Relaxed structures: Si

A uniaxial stress strained pure Si along [1-100]. Positive strain is tensile. The atoms and the rest of the lattice relaxed, so that the only stress is the imposed one.

Si (P63/mmc), -1.2% uniaxial strain along [1-100], relaxed in PBEsol (VASP):
{"group": "Cmcm", "cell": {"a": 3.839, "b": 6.548, "c": 6.336}, "sites": [["Si", "8f", 0, 0.3325, 0.5634]]}

Si (P63/mmc), +1.2% uniaxial strain along [1-100], relaxed in PBEsol (VASP):
{"group": "Cmcm", "cell": {"a": 3.815, "b": 6.707, "c": 6.316}, "sites": [["Si", "8f", 0, 0.3341, 0.0626]]}

Si (P63/mmc), +2.4% uniaxial strain along [1-100], relaxed in PBEsol (VASP):
{"group": "Cmcm", "cell": {"a": 3.804, "b": 6.786, "c": 6.305}, "sites": [["Si", "8f", 0, 0.3347, 0.0622]]}

Si (P63/mmc), +2.4% uniaxial strain along [1-100], other dimensions held, relaxed in PBEsol (VASP):
{"group": "Cmcm", "cell": {"a": 3.826, "b": 6.786, "c": 6.326}, "sites": [["Si", "8f", 0, 0.3344, 0.0622]]}
